Crystal record: Zr5Rh4Co (P4/mmm)

This crystal was modelled from Ti5Rh4Co (P4/mmm) by replacing Ti by Zr.

How was it computed?
The geometry is from PBEsol (VASP, 450 eV cutoff) under symmetry constraints. Values from the machine-learned potential PET-OMat-S follow a separate relaxation.

Computing times, on virtual CPUs of a shared Intel Xeon server
Method | k-points | One run
PBEsol (VASP) | 10×10×2 | not given
r2SCAN (Quantum ESPRESSO) | 10×10×2 | 13 min on 16 CPUs
rMS-RPBEl (VASP) | 10×10×2 | not given
PET-OMat-S | n/a | under 1 s on 1 CPU
One run is the wall time to compute the 10-atom cell from scratch, at fixed geometry with those k-points, plus any analysis of its bands, orbitals and charges, which differs between methods.

The properties listed below are for a state with no moment on Co. The density of states is a broadened average over interpolated bands, and can be 20% or more from the value at the Fermi level itself.

What does the calculation predict?
Method | Formation energy (eV/atom) | Volume per atom (Å³) | Bulk modulus (GPa) | Density of states at E_F (states/eV per atom)
PBEsol | −0.662 | 16.87 | n/a | 0.96
PET-OMat-S | −0.667 | 17.51 | 155 | n/a

It has no band gap in PBEsol, and the states at the Fermi level are mainly Zr d and Rh d.

What is known of its stability?
At 0 K, PET-OMat-S finds it unstable, with imaginary vibration in a supercell of 40 atoms (down to 35i cm⁻¹).

Where are the atoms?
The crystal is tetragonal, P4/mmm (No. 123), with a = 3.233 Å, c = 16.140 Å. Its sites are Zr 1a (0, 0, 0), 2g (0, 0, 0.2032), 2g (0, 0, 0.4061); Co 1d (1/2, 1/2, 1/2); Rh 2h (1/2, 1/2, 0.1019), 2h (1/2, 1/2, 0.3040).